Relaxed structures from a DFT study of interstitial N in InP (F-43m)

They can include metastable forms and reference structures, such as a clean host or a free molecule. Learned potentials proposed many of the starting structures, and made any amorphous part.

A periodic cell (In27NP27, atomic moments summing to 0.5 μB), relaxed in r2SCAN+rVV10:
55
Lattice="-8.8286 0 8.8286 0 8.8286 8.8286 -8.8286 8.8286 0" pbc="T T T"
In -2.926 2.938 0.018
In -5.895 5.883 0.011
In -2.823 0.187 2.848
In -5.906 8.818 2.948
In -5.894 2.988 2.953
In -2.942 5.893 2.953
P -4.415 4.429 4.432
P -7.376 7.344 4.427
P -10.252 10.378 4.444
In -8.845 2.96 5.919
In -2.929 2.994 5.912
In -5.899 5.893 5.905
In -8.898 8.784 5.885
In -2.946 8.825 5.901
In -5.94 11.681 5.928
In -5.975 0.239 6.015
P -10.405 7.26 7.28
P -7.369 4.428 7.383
P -4.417 7.349 7.375
P -7.405 10.203 7.398
P -13.216 10.398 7.445
P -10.271 13.258 7.392
In -8.835 5.929 8.844
In -11.792 8.785 8.795
In -8.839 11.737 8.848
In -11.773 14.72 8.84
In -8.816 17.628 8.823
In -5.902 2.983 8.875
In -5.886 8.795 8.88
P -10.295 4.425 10.305
P -13.253 7.343 10.307
P -10.281 10.207 10.288
P -16.194 10.287 10.3
P -4.441 10.347 10.282
P -13.19 13.193 10.301
P -7.385 13.245 10.298
P -10.3 16.182 10.309
P -7.271 7.286 10.408
In -8.815 2.96 11.761
In -8.794 8.795 11.8
In -11.754 11.685 11.752
In -14.671 14.505 11.847
In -8.845 14.714 11.787
P -7.406 10.368 13.237
P -10.281 13.161 13.205
P -10.297 7.347 13.262
P -13.257 10.269 13.254
P -16.219 13.165 13.3
N -13.32 15.16 13.328
P -13.102 16.775 13.405
In -11.843 14.428 14.702
In -17.645 14.718 14.722
P -10.296 10.281 16.204
P -16.153 16.185 16.169
P -13.313 13.13 16.255

A periodic cell (In27NP27, charge +1, net moment 2 μB), relaxed in HSE06:
55
Lattice="-8.8286 0 8.8286 0 8.8286 8.8286 -8.8286 8.8286 0" pbc="T T T"
In -2.752 0.221 2.74
In -2.946 5.847 2.933
In -5.897 8.779 2.934
P -4.419 4.388 4.412
P -7.364 7.307 4.409
P -10.249 10.321 4.442
In -2.945 2.95 5.885
In -5.898 5.847 5.884
In -8.866 8.733 5.878
In -2.947 8.779 5.882
In -5.922 11.64 5.901
In -8.845 14.68 5.879
In -6.08 0.221 6.075
P -10.366 7.234 7.297
P -4.419 7.306 7.349
P -7.364 4.376 7.36
P -7.397 10.185 7.373
P -13.216 10.325 7.414
P -10.287 13.206 7.371
In -8.826 5.857 8.834
In -11.782 8.736 8.797
In -5.896 8.744 8.832
In -8.838 11.704 8.823
In -11.781 14.679 8.811
In -5.889 14.673 8.84
In -8.827 17.62 8.827
In -14.73 11.764 8.855
P -4.46 10.305 10.247
P -10.299 4.375 10.296
P -13.251 7.307 10.297
P -10.287 10.187 10.266
P -16.189 10.256 10.3
P -13.191 13.159 10.29
P -7.379 13.197 10.281
P -10.296 16.132 10.29
P -7.294 7.261 10.367
In -11.761 11.642 11.739
In -8.826 8.745 11.766
In -17.635 11.762 11.76
In -5.89 11.773 11.767
In -14.705 14.488 11.787
In -8.82 14.673 11.77
P -10.308 7.305 13.241
P -13.251 10.229 13.239
P -7.407 10.305 13.2
P -10.279 13.128 13.176
N -13.265 15.235 13.241
P -16.2 13.156 13.298
P -12.958 16.787 13.519
In -8.845 11.743 14.728
In -11.772 14.412 14.72
P -10.303 10.245 16.182
P -13.313 13.125 16.212
P -16.19 16.133 16.187
In -11.757 11.742 17.64

A periodic cell (In27NP27, net moment 1 μB), relaxed in HSE06:
55
Lattice="-8.8286 0 8.8286 0 8.8286 8.8286 -8.8286 8.8286 0" pbc="T T T"
In -2.949 5.859 2.985
In -8.806 11.745 2.966
P -7.303 7.294 4.333
P -4.434 4.381 4.427
P -10.349 10.326 4.355
In -8.821 8.806 5.637
In -5.889 5.875 5.892
In -14.722 8.826 5.896
In -2.942 8.822 5.892
In -11.773 11.767 5.891
In -5.875 11.755 5.915
In -8.819 14.699 5.892
N -10.163 7.346 6.293
P -7.418 10.215 7.288
P -7.363 4.405 7.369
P -4.412 7.337 7.354
P -13.247 10.293 7.363
P -10.298 13.227 7.357
P -10.498 7.125 7.856
In -5.884 2.942 8.826
In -17.645 8.825 8.831
In -5.912 8.811 8.792
In -8.829 11.726 8.791
In -11.77 14.702 8.828
In -8.755 5.745 9.012
In -11.886 8.896 8.976
P -4.44 10.308 10.233
P -7.325 13.199 10.226
P -7.322 7.351 10.341
P -16.169 10.288 10.301
P -10.283 10.304 10.332
P -13.236 13.226 10.303
P -10.294 16.173 10.288
P -10.32 4.333 10.387
P -13.275 7.314 10.357
In -2.964 8.85 11.706
In -5.889 11.757 11.749
In -8.79 14.676 11.698
In -14.7 8.822 11.774
In -8.828 8.811 11.793
In -11.771 11.753 11.773
In -14.705 14.688 11.783
P -7.349 10.291 13.243
P -10.239 13.187 13.17
P -13.276 16.229 13.189
P -10.299 7.337 13.261
P -13.239 10.29 13.253
P -16.17 13.221 13.261
In -11.714 14.745 14.476
In -8.823 11.757 14.721
P -13.162 13.293 16.104
P -10.293 10.288 16.188
P -16.178 16.17 16.19
In -11.768 11.795 17.625
In -14.667 14.699 17.614

A periodic cell (In27NP27, charge -1), relaxed in HSE06:
55
Lattice="-8.8286 0 8.8286 0 8.8286 8.8286 -8.8286 8.8286 0" pbc="T T T"
In -5.899 5.918 0.085
In -0.26 0.011 0.257
In -5.912 2.994 2.998
In -5.883 8.8 2.98
In -8.914 11.696 2.977
P -7.37 7.32 4.439
P -10.402 10.22 4.428
P -4.368 4.407 4.454
In -8.894 2.971 5.93
In -5.865 5.871 5.906
In -8.864 8.805 5.888
In -5.85 11.713 5.88
In -11.671 11.83 5.963
In -6.198 0.2 6.252
P -10.075 13.365 7.187
P -10.332 7.293 7.339
P -7.362 10.265 7.344
P -7.348 4.385 7.377
P -4.369 7.32 7.373
P -13.169 10.271 7.363
In -11.645 14.614 8.716
In -8.842 5.865 8.828
In -5.885 8.797 8.813
In -14.741 11.651 8.796
In -8.854 11.814 8.759
In -11.745 8.783 8.861
In -3.032 11.798 8.865
P -13.102 13.027 10.105
P -10.311 4.387 10.315
P -7.314 7.278 10.279
P -10.213 10.251 10.271
P -4.496 10.309 10.332
P -7.391 13.234 10.327
P -13.189 7.329 10.382
P -16.223 10.255 10.356
P -10.52 16.124 10.465
In -14.638 14.416 11.47
In -8.737 8.816 11.779
In -11.716 11.67 11.753
In -8.868 14.702 11.791
In -11.675 5.89 11.858
In -3.23 8.763 11.913
P -16.092 13.085 13.108
P -10.333 13.202 13.244
P -13.488 15.838 13.155
P -10.128 7.328 13.298
P -13.177 10.225 13.269
P -7.407 10.382 13.297
N -14.857 16.119 13.996
In -16.882 15.069 14.419
In -11.679 8.767 14.74
In -11.827 14.673 14.675
P -13.311 13.259 16.211
P -10.352 10.318 16.265
P -16.359 16.273 16.56

A periodic cell (In27NP27, net moment 1 μB), relaxed in HSE06:
55
Lattice="-8.8286 0 8.8286 0 8.8286 8.8286 -8.8286 8.8286 0" pbc="T T T"
In -2.98 2.954 0.038
In -5.908 5.912 0.004
In -8.962 8.821 0.139
In -5.902 2.966 2.962
In -2.942 5.883 2.966
In -5.901 8.818 2.96
In -11.782 8.875 3.002
In -8.826 11.777 2.978
P -4.418 4.409 4.437
P -7.364 7.333 4.431
P -10.286 10.31 4.454
In -5.894 5.873 5.909
In -8.829 8.811 5.902
In -2.944 8.814 5.917
In -5.885 11.747 5.896
In -11.771 11.781 5.904
In -6.19 0.172 6.102
P -13.234 10.26 7.347
P -7.363 4.387 7.378
P -10.304 7.314 7.353
P -4.415 7.331 7.382
P -7.35 10.269 7.376
P -10.269 13.228 7.355
In -8.829 5.87 8.85
In -11.785 8.783 8.829
In -14.733 11.697 8.807
In -8.83 11.745 8.838
In -11.762 14.677 8.821
In -5.877 8.811 8.855
P -13.207 13.112 10.222
P -10.304 4.403 10.327
P -13.252 7.34 10.325
P -7.331 7.313 10.321
P -10.283 10.229 10.289
P -16.213 10.282 10.33
P -4.437 10.3 10.338
P -7.362 13.231 10.296
P -10.385 16.138 10.389
In -14.716 14.532 11.658
In -8.817 8.783 11.793
In -11.76 11.697 11.759
In -8.822 14.694 11.778
P -13.056 15.877 13.058
P -7.431 10.353 13.23
P -10.265 13.156 13.212
P -10.298 7.341 13.273
P -13.24 10.269 13.26
P -16.174 13.226 13.265
N -14.387 16.127 13.939
In -11.677 14.549 14.749
In -17.61 14.738 14.731
In -8.864 11.761 14.758
P -10.338 10.296 16.238
P -13.272 13.231 16.209
P -16.336 16.207 16.355

A periodic cell (In27NP27, charge -3), relaxed in HSE06:
55
Lattice="-8.8286 0 8.8286 0 8.8286 8.8286 -8.8286 8.8286 0" pbc="T T T"
In -2.946 2.946 0.043
In -5.896 5.89 0.052
In -2.937 0.056 2.942
In -8.774 5.891 2.935
In -5.889 8.787 2.942
In -0.043 2.947 2.95
P -4.414 4.409 4.416
P -7.372 7.371 4.435
P -10.279 10.281 4.441
In -5.891 0.056 5.892
In -8.79 2.949 5.881
In -5.893 5.895 5.896
In -0.054 5.888 5.897
In -2.943 8.79 5.887
In -11.765 11.765 5.897
In -8.836 8.817 5.99
P -10.395 7.252 7.263
P -7.283 10.359 7.287
P -7.376 4.431 7.376
P -4.431 7.372 7.377
P -13.221 10.28 7.382
P -10.279 13.213 7.382
In -8.829 0.011 8.83
In -5.885 2.947 8.787
In -2.933 5.89 8.778
In -8.827 5.996 8.834
In -11.668 8.817 8.823
In -5.99 8.816 8.841
In -8.829 11.661 8.831
P -13.231 13.247 10.123
P -10.283 4.43 10.285
P -13.225 7.371 10.285
P -16.18 10.306 10.309
P -4.434 10.28 10.282
P -7.377 13.214 10.281
P -10.3 16.184 10.303
P -7.252 7.245 10.408
P -10.372 10.359 10.377
In -8.819 8.815 11.669
In -11.764 5.895 11.764
In -5.895 11.762 11.764
In -11.989 11.993 11.985
In -14.483 14.493 12.005
P -10.283 7.372 13.228
P -13.244 10.125 13.242
P -7.379 10.281 13.224
N -13.242 13.228 13.247
P -10.125 13.251 13.228
P -13.242 16.372 13.247
P -16.362 13.245 13.262
In -14.498 11.989 14.502
In -12.001 14.496 14.489
P -10.305 10.306 16.18
P -16.186 16.183 16.187
P -13.256 13.248 16.366

A periodic cell (In27NP27, charge -2, net moment 1 μB), relaxed in HSE06:
55
Lattice="-8.8286 0 8.8286 0 8.8286 8.8286 -8.8286 8.8286 0" pbc="T T T"
In -2.945 2.953 0.018
In -5.907 5.886 0.03
In -2.929 0.087 2.933
In -0.012 2.953 2.948
In -8.808 5.885 2.926
In -5.902 8.757 2.93
P -4.414 4.406 4.417
P -7.384 7.346 4.433
P -10.266 10.302 4.437
In -5.9 0.086 5.9
In -8.82 2.954 5.882
In -5.893 5.883 5.894
In -2.928 8.759 5.901
In -11.765 11.768 5.895
In -8.85 14.712 5.907
In -8.836 8.818 5.967
P -10.379 7.273 7.281
P -7.295 10.346 7.3
P -7.376 4.423 7.374
P -4.43 7.348 7.384
P -13.223 10.3 7.391
P -10.281 13.219 7.375
In -8.829 0.012 8.83
In -5.886 2.952 8.812
In -2.922 5.885 8.802
In -8.826 5.979 8.832
In -11.693 8.818 8.823
In -5.965 8.816 8.84
In -8.828 11.687 8.831
P -13.222 13.244 10.188
P -10.281 4.423 10.287
P -13.226 7.348 10.278
P -16.175 10.296 10.312
P -4.433 10.3 10.272
P -7.375 13.222 10.288
P -10.305 16.198 10.306
P -7.27 7.268 10.39
P -10.36 10.346 10.364
In -8.82 8.816 11.694
In -11.764 5.883 11.766
In -5.894 11.768 11.766
In -11.958 11.887 11.949
In -14.502 14.574 11.976
P -10.272 7.346 13.23
P -13.244 10.102 13.245
P -7.39 10.302 13.226
P -10.202 13.247 13.224
N -13.242 13.26 13.246
P -13.242 16.406 13.245
P -16.286 13.244 13.266
In -14.53 11.887 14.54
In -11.982 14.58 14.516
P -10.31 10.297 16.179
P -16.181 16.198 16.185
P -13.264 13.247 16.301

A periodic cell (In27NP27, charge +1), relaxed in HSE06:
55
Lattice="-8.8286 0 8.8286 0 8.8286 8.8286 -8.8286 8.8286 0" pbc="T T T"
In -2.915 5.808 2.923
In -5.864 8.754 2.931
In -8.884 11.549 2.889
P -4.415 4.39 4.416
P -7.362 7.323 4.414
P -10.366 10.198 4.469
In -8.795 14.579 5.786
In -5.893 0.988 5.886
In -5.887 5.873 5.887
In -8.845 8.754 5.91
In -2.929 8.753 5.866
In -5.885 11.657 5.887
In -11.657 11.879 5.89
P -7.357 4.393 7.363
P -10.313 7.271 7.382
P -4.413 7.325 7.364
P -7.375 10.217 7.375
P -10.238 13.293 7.416
P -13.067 10.516 7.535
In -5.912 8.754 8.845
In -8.824 11.717 8.824
In -8.853 5.809 8.863
In -11.75 8.745 8.855
In -2.889 11.555 8.886
In -14.711 11.881 8.947
In -11.737 14.769 8.866
P -16.131 10.198 10.237
P -7.418 13.303 10.232
P -10.3 4.282 10.305
P -13.223 7.27 10.291
P -7.368 7.269 10.324
P -10.298 10.267 10.31
P -10.303 16.298 10.299
P -4.472 10.205 10.364
P -13.187 13.296 10.367
In -5.894 11.888 11.653
In -8.87 14.773 11.734
In -8.845 8.742 11.758
In -11.779 11.722 11.784
In -14.813 14.583 11.814
In -11.977 17.565 11.968
P -7.541 10.531 13.068
P -10.281 7.27 13.233
P -13.224 10.215 13.229
P -16.241 13.001 13.19
P -10.369 13.305 13.191
P -13.598 15.928 13.607
In -8.952 11.889 14.717
N -14.731 16.525 14.708
In -11.807 14.59 14.827
P -15.835 15.921 15.834
P -10.238 10.202 16.136
P -13.19 13.006 16.244
In -17.46 17.56 17.457
In -14.609 14.589 17.626

A periodic cell (In27NP27, charge +1, net moment 2 μB), relaxed in DD-RSH-CAM:
55
Lattice="-8.8286 0 8.8286 0 8.8286 8.8286 -8.8286 8.8286 0" pbc="T T T"
In -2.762 0.208 2.747
In -2.947 5.846 2.933
In -5.898 8.779 2.934
P -4.42 4.388 4.411
P -7.364 7.308 4.408
P -10.251 10.322 4.441
In -2.946 2.95 5.885
In -5.899 5.846 5.883
In -8.87 8.733 5.875
In -2.946 8.78 5.883
In -5.922 11.637 5.902
In -8.848 14.681 5.88
In -6.071 0.208 6.065
P -10.365 7.234 7.298
P -4.42 7.307 7.347
P -7.364 4.379 7.362
P -7.4 10.184 7.371
P -13.216 10.327 7.413
P -10.288 13.206 7.371
In -8.823 5.861 8.837
In -11.785 8.736 8.794
In -5.894 8.745 8.831
In -8.838 11.704 8.822
In -2.927 11.742 8.813
In -11.78 14.681 8.809
In -5.89 14.675 8.841
In -8.826 17.619 8.827
In -14.728 11.766 8.857
P -4.462 10.306 10.247
P -10.297 4.378 10.296
P -13.252 7.308 10.297
P -10.288 10.186 10.264
P -16.189 10.258 10.3
P -13.188 13.165 10.293
P -7.381 13.199 10.28
P -10.296 16.131 10.288
P -7.291 7.267 10.37
In -11.76 11.64 11.739
In -8.827 8.747 11.767
In -17.634 11.763 11.761
In -5.891 11.773 11.766
In -14.706 14.493 11.786
In -8.82 14.675 11.769
P -10.31 7.307 13.24
P -13.251 10.23 13.239
P -7.407 10.306 13.198
P -10.279 13.13 13.175
N -13.264 15.222 13.242
P -16.198 13.161 13.301
P -12.953 16.77 13.524
In -8.844 11.743 14.73
In -11.769 14.414 14.724
P -10.303 10.246 16.182
P -13.315 13.127 16.213
P -16.191 16.133 16.186

A periodic cell (In27NP27, net moment 1 μB), relaxed in DD-RSH-CAM:
55
Lattice="-8.8286 0 8.8286 0 8.8286 8.8286 -8.8286 8.8286 0" pbc="T T T"
In -8.818 8.824 0.007
In -2.947 5.859 2.987
In -8.804 11.745 2.967
P -7.3 7.292 4.333
P -4.435 4.382 4.427
P -10.351 10.328 4.359
In -8.818 8.805 5.637
In -5.897 -0.001 5.897
In -5.887 5.875 5.894
In -2.939 8.822 5.892
In -5.879 11.748 5.923
In -11.773 11.77 5.893
In -8.817 14.7 5.893
N -10.157 7.343 6.271
P -7.424 10.209 7.292
P -7.364 4.408 7.367
P -4.409 7.338 7.355
P -13.25 10.298 7.359
P -10.297 13.229 7.359
P -10.495 7.121 7.826
In -5.886 2.944 8.825
In -11.767 2.969 8.797
In -5.911 8.809 8.794
In -8.831 11.725 8.793
In -11.768 14.704 8.831
In -8.755 5.75 9.006
In -11.883 8.893 8.959
P -4.44 10.31 10.233
P -7.326 13.199 10.225
P -7.321 7.351 10.343
P -16.167 10.288 10.302
P -10.286 10.301 10.329
P -13.235 13.227 10.302
P -10.295 16.175 10.296
P -10.319 4.335 10.387
P -13.268 7.312 10.353
In -2.967 8.851 11.711
In -5.89 11.757 11.75
In -8.791 14.674 11.701
In -14.694 8.821 11.772
In -8.829 8.81 11.79
In -11.774 11.751 11.774
In -14.704 14.685 11.786
P -7.352 10.293 13.242
P -10.243 13.187 13.172
P -13.279 16.231 13.193
P -10.297 7.338 13.261
P -13.241 10.289 13.257
P -16.169 13.219 13.266
In -11.716 14.746 14.484
In -8.824 11.758 14.722
P -13.166 13.29 16.103
P -10.292 10.288 16.192
P -16.178 16.172 16.194
In -14.665 14.698 17.614

A periodic cell (In27NP27, charge -1), relaxed in DD-RSH-CAM:
55
Lattice="-8.8286 0 8.8286 0 8.8286 8.8286 -8.8286 8.8286 0" pbc="T T T"
In -5.907 5.93 0.078
In -0.289 0.018 0.28
In -5.912 3.008 2.999
In -5.885 8.799 2.977
In -8.923 11.69 2.968
P -7.369 7.32 4.44
P -10.408 10.218 4.425
P -4.36 4.412 4.458
In -8.89 2.973 5.928
In -5.864 5.87 5.908
In -8.866 8.807 5.887
In -5.85 11.71 5.87
In -11.659 11.838 5.963
In -6.217 0.201 6.276
P -10.046 13.387 7.159
P -10.328 7.292 7.341
P -7.361 10.269 7.34
P -7.341 4.378 7.383
P -4.362 7.317 7.372
P -13.154 10.259 7.35
In -8.855 11.819 8.748
In -11.627 14.614 8.705
In -8.834 5.866 8.831
In -5.883 8.799 8.807
In -14.726 11.642 8.793
In -11.734 8.784 8.867
In -3.045 11.81 8.854
P -13.081 13.022 10.099
P -10.312 4.387 10.306
P -7.303 7.28 10.28
P -10.189 10.246 10.275
P -16.222 10.255 10.349
P -4.505 10.32 10.327
P -7.397 13.235 10.32
P -13.186 7.329 10.378
P -10.548 16.123 10.485
In -14.626 14.408 11.46
In -8.729 8.803 11.794
In -11.705 11.662 11.754
In -8.869 14.705 11.786
In -11.671 5.892 11.855
In -3.264 8.773 11.931
P -16.093 13.074 13.092
P -10.332 13.204 13.242
P -13.511 15.84 13.169
P -10.129 7.316 13.309
P -13.173 10.219 13.266
P -7.394 10.381 13.297
N -14.873 16.101 14.025
In -16.885 15.046 14.426
In -11.673 8.767 14.743
In -11.826 14.682 14.673
P -13.325 13.271 16.202
P -10.353 10.327 16.267
P -16.395 16.272 16.572

A periodic cell (In27NP27, net moment 1 μB), relaxed in DD-RSH-CAM:
55
Lattice="-8.8286 0 8.8286 0 8.8286 8.8286 -8.8286 8.8286 0" pbc="T T T"
In -2.981 2.954 0.038
In -5.907 5.912 0.004
In -5.899 2.966 2.961
In -2.941 5.882 2.966
In -5.901 8.819 2.961
In -11.786 8.878 3.012
In -8.824 11.779 2.978
P -4.418 4.41 4.437
P -7.364 7.333 4.431
P -10.282 10.314 4.455
In -5.895 5.873 5.91
In -8.829 8.81 5.903
In -2.944 8.815 5.918
In -5.885 11.747 5.896
In -11.769 11.783 5.904
In -6.191 0.173 6.103
P -13.228 10.255 7.341
P -7.363 4.387 7.379
P -10.304 7.314 7.353
P -4.415 7.332 7.382
P -7.349 10.269 7.376
P -10.267 13.23 7.354
In -11.783 8.78 8.831
In -14.732 11.691 8.8
In -8.831 11.744 8.838
In -11.762 14.676 8.82
In -8.829 5.872 8.851
In -5.877 8.81 8.856
In -8.968 17.65 8.973
P -13.206 13.105 10.213
P -10.304 4.403 10.326
P -13.252 7.341 10.327
P -7.329 7.312 10.323
P -10.282 10.229 10.289
P -16.213 10.283 10.329
P -4.437 10.298 10.338
P -7.362 13.231 10.295
P -10.393 16.138 10.396
In -14.707 14.53 11.654
In -8.818 8.78 11.792
In -11.76 11.697 11.758
In -8.822 14.694 11.778
P -13.064 15.878 13.059
P -7.429 10.352 13.226
P -10.267 13.158 13.212
P -10.299 7.34 13.274
P -13.24 10.269 13.26
P -16.17 13.229 13.262
N -14.394 16.127 13.941
In -11.681 14.554 14.747
In -17.608 14.737 14.73
In -8.863 11.761 14.757
P -10.337 10.297 16.238
P -13.273 13.232 16.208
P -16.339 16.207 16.358

A periodic cell (In27NP27, charge -3), relaxed in DD-RSH-CAM:
55
Lattice="-8.8286 0 8.8286 0 8.8286 8.8286 -8.8286 8.8286 0" pbc="T T T"
In -2.944 2.944 0.041
In -5.898 5.891 0.051
In -2.936 0.055 2.94
In -0.042 2.944 2.948
In -8.777 5.892 2.934
In -5.89 8.79 2.941
P -4.414 4.407 4.417
P -7.369 7.37 4.431
P -10.279 10.282 4.438
In -5.893 0.055 5.894
In -8.791 2.947 5.883
In -5.892 5.893 5.895
In -0.053 5.89 5.898
In -2.941 8.792 5.889
In -11.765 11.764 5.897
In -8.834 8.816 5.988
P -10.398 7.251 7.261
P -7.282 10.362 7.286
P -7.373 4.428 7.374
P -4.427 7.37 7.373
P -13.223 10.281 7.381
P -10.28 13.216 7.381
In -8.83 0.009 8.829
In -5.887 2.943 8.789
In -2.932 5.891 8.78
In -8.826 5.992 8.833
In -11.671 8.816 8.825
In -5.987 8.814 8.84
In -8.828 11.665 8.831
P -13.232 13.246 10.123
P -10.285 4.428 10.287
P -13.229 7.37 10.288
P -16.182 10.304 10.307
P -4.432 10.282 10.282
P -7.375 13.217 10.282
P -10.299 16.185 10.303
P -7.25 7.244 10.411
P -10.373 10.362 10.379
In -8.82 8.813 11.673
In -11.766 5.893 11.766
In -5.893 11.763 11.765
In -11.996 11.999 11.993
In -14.478 14.487 12.009
P -10.287 7.369 13.231
P -13.244 10.127 13.242
P -7.377 10.283 13.226
N -13.242 13.231 13.247
P -10.125 13.25 13.23
P -13.242 16.372 13.247
P -16.362 13.245 13.259
In -14.492 11.998 14.495
In -12.007 14.491 14.483
P -10.304 10.305 16.182
P -16.187 16.184 16.188
P -13.255 13.248 16.366

A periodic cell (In27NP27, charge -2, net moment 1 μB), relaxed in DD-RSH-CAM:
55
Lattice="-8.8286 0 8.8286 0 8.8286 8.8286 -8.8286 8.8286 0" pbc="T T T"
In -2.945 2.954 0.017
In -5.908 5.886 0.03
In -2.927 0.09 2.931
In -0.011 2.954 2.948
In -8.808 5.885 2.926
In -5.904 8.754 2.929
P -4.414 4.406 4.417
P -7.386 7.347 4.435
P -10.263 10.301 4.439
In -5.902 0.089 5.902
In -8.821 2.955 5.882
In -5.894 5.883 5.895
In -2.926 8.756 5.903
In -11.764 11.767 5.895
In -8.85 14.711 5.907
In -8.836 8.817 5.972
P -10.384 7.267 7.275
P -7.29 10.351 7.295
P -7.378 4.424 7.375
P -4.432 7.349 7.387
P -13.221 10.299 7.394
P -10.28 13.218 7.377
In -8.829 0.013 8.83
In -5.886 2.953 8.813
In -2.921 5.885 8.802
In -8.826 5.983 8.832
In -11.688 8.818 8.823
In -5.97 8.815 8.841
In -8.828 11.682 8.831
P -13.221 13.244 10.191
P -10.279 4.425 10.286
P -13.224 7.349 10.275
P -16.175 10.297 10.312
P -4.435 10.3 10.268
P -7.377 13.22 10.287
P -10.305 16.199 10.306
P -7.265 7.262 10.395
P -10.365 10.351 10.37
In -8.819 8.815 11.689
In -11.764 5.883 11.766
In -5.894 11.767 11.765
In -11.961 11.883 11.952
In -14.5 14.575 11.978
P -10.27 7.347 13.228
P -13.244 10.097 13.245
P -7.393 10.302 13.224
P -10.205 13.248 13.223
N -13.241 13.264 13.246
P -13.242 16.41 13.245
P -16.283 13.244 13.267
In -14.527 11.883 14.537
In -11.984 14.581 14.514
P -10.31 10.298 16.178
P -16.181 16.198 16.184
P -13.265 13.248 16.298

A periodic cell (In27NP27, charge +1), relaxed in DD-RSH-CAM:
55
Lattice="-8.8286 0 8.8286 0 8.8286 8.8286 -8.8286 8.8286 0" pbc="T T T"
In -2.916 5.806 2.924
In -5.865 8.754 2.931
In -8.888 11.541 2.885
P -4.416 4.386 4.417
P -7.362 7.323 4.414
P -10.371 10.194 4.468
In -5.893 0.992 5.886
In -5.887 5.872 5.888
In -8.846 8.754 5.909
In -2.928 8.754 5.867
In -5.885 11.659 5.887
In -11.653 11.881 5.892
P -7.356 4.39 7.362
P -10.311 7.27 7.38
P -4.414 7.325 7.364
P -7.374 10.217 7.374
P -10.235 13.298 7.42
P -13.062 10.517 7.54
In -5.911 8.755 8.845
In -8.824 11.715 8.824
In -8.852 5.807 8.862
In -11.749 8.741 8.856
In -2.886 11.547 8.889
In -11.734 14.775 8.869
In -14.708 11.883 8.951
P -16.132 10.195 10.232
P -7.423 13.308 10.228
P -10.3 4.282 10.305
P -13.225 7.269 10.293
P -7.367 7.268 10.322
P -10.298 10.265 10.31
P -10.304 16.313 10.299
P -4.472 10.202 10.368
P -13.182 13.301 10.37
In -5.897 11.89 11.649
In -8.873 14.779 11.731
In -8.845 8.738 11.758
In -11.779 11.72 11.784
In -14.814 14.583 11.816
In -11.984 17.557 11.974
P -7.546 10.534 13.063
P -10.283 7.269 13.234
P -13.225 10.215 13.23
P -16.245 12.996 13.186
P -10.372 13.311 13.186
P -13.602 15.93 13.611
In -17.621 14.579 14.613
In -8.956 11.892 14.715
N -14.731 16.533 14.708
In -11.809 14.591 14.828
P -15.831 15.924 15.829
P -10.233 10.198 16.136
P -13.186 13.001 16.248
In -17.453 17.552 17.451
In -14.607 14.589 17.624

A periodic cell (In27NP27, atomic moments summing to 0.5 μB), relaxed in r2SCAN+rVV10:
55
Lattice="-8.8286 0 8.8286 0 8.8286 8.8286 -8.8286 8.8286 0" pbc="T T T"
In -2.949 5.859 2.985
In -8.806 11.745 2.966
P -7.303 7.294 4.333
P -4.434 4.381 4.427
P -10.349 10.326 4.355
In -8.821 8.806 5.637
In -5.889 5.875 5.892
In -14.722 8.826 5.896
In -2.942 8.822 5.892
In -11.773 11.767 5.891
In -5.875 11.755 5.915
In -8.819 14.699 5.892
N -10.163 7.346 6.293
P -7.418 10.215 7.288
P -7.363 4.405 7.369
P -4.412 7.337 7.354
P -13.247 10.293 7.363
P -10.298 13.227 7.357
P -10.498 7.125 7.856
In -5.884 2.942 8.826
In -17.645 8.825 8.831
In -5.912 8.811 8.792
In -8.829 11.726 8.791
In -11.77 14.702 8.828
In -8.755 5.745 9.012
In -11.886 8.896 8.976
P -4.44 10.308 10.233
P -7.325 13.199 10.226
P -7.322 7.351 10.341
P -16.169 10.288 10.301
P -10.283 10.304 10.332
P -13.236 13.226 10.303
P -10.294 16.173 10.288
P -10.32 4.333 10.387
P -13.275 7.314 10.357
In -2.964 8.85 11.706
In -5.889 11.757 11.749
In -8.79 14.676 11.698
In -14.7 8.822 11.774
In -8.828 8.811 11.793
In -11.771 11.753 11.773
In -14.705 14.688 11.783
P -7.349 10.291 13.243
P -10.239 13.187 13.17
P -13.276 16.229 13.189
P -10.299 7.337 13.261
P -13.239 10.29 13.253
P -16.17 13.221 13.261
In -11.714 14.745 14.476
In -8.823 11.757 14.721
P -13.162 13.293 16.104
P -10.293 10.288 16.188
P -16.178 16.17 16.19
In -11.768 11.795 17.625
In -14.667 14.699 17.614

A periodic cell (In27NP27, net moment 1 μB), relaxed in HSE06:
55
Lattice="-8.8286 0 8.8286 0 8.8286 8.8286 -8.8286 8.8286 0" pbc="T T T"
In -5.778 5.74 0.063
In -0.024 2.917 2.917
P -4.418 4.408 4.404
P -7.356 7.36 4.398
P -10.32 10.277 4.391
In -0.074 5.706 5.752
In -5.942 0.266 5.907
In -2.953 2.927 5.864
In -5.889 5.889 5.872
In -8.841 8.826 5.867
In -5.881 11.734 5.859
P -7.362 4.422 7.346
P -10.31 7.355 7.345
P -4.415 7.36 7.34
P -7.362 10.283 7.339
P -10.331 13.196 7.348
P -13.214 10.357 7.41
In -8.828 0.252 8.801
In -8.839 5.887 8.819
In -2.913 5.921 8.805
In -11.768 8.821 8.826
In -5.889 8.828 8.818
In -8.83 11.755 8.811
In -2.954 11.764 8.828
In -5.867 3.014 8.853
P -10.234 16.253 10.21
P -10.308 4.408 10.288
P -13.241 7.34 10.289
P -7.362 7.353 10.288
P -10.307 10.299 10.295
P -4.414 10.283 10.296
P -16.137 10.357 10.327
P -7.373 13.211 10.308
P -13.218 13.315 10.311
In -8.83 14.756 11.725
In -11.772 5.883 11.765
In -5.895 5.92 11.798
In -14.71 8.824 11.758
In -8.84 8.817 11.753
In -11.772 11.796 11.753
In -5.883 11.772 11.752
In -11.781 17.617 11.754
P -10.293 7.333 13.234
P -13.22 10.285 13.212
P -7.429 10.374 13.178
P -16.171 13.155 13.168
P -10.334 13.317 13.202
P -13.33 16.268 13.302
In -11.765 8.82 14.699
In -8.872 11.846 14.676
In -11.824 14.756 14.702
P -15.982 15.697 15.951
P -10.356 10.375 16.124
P -13.208 13.175 16.151
N -16.303 17.263 16.165
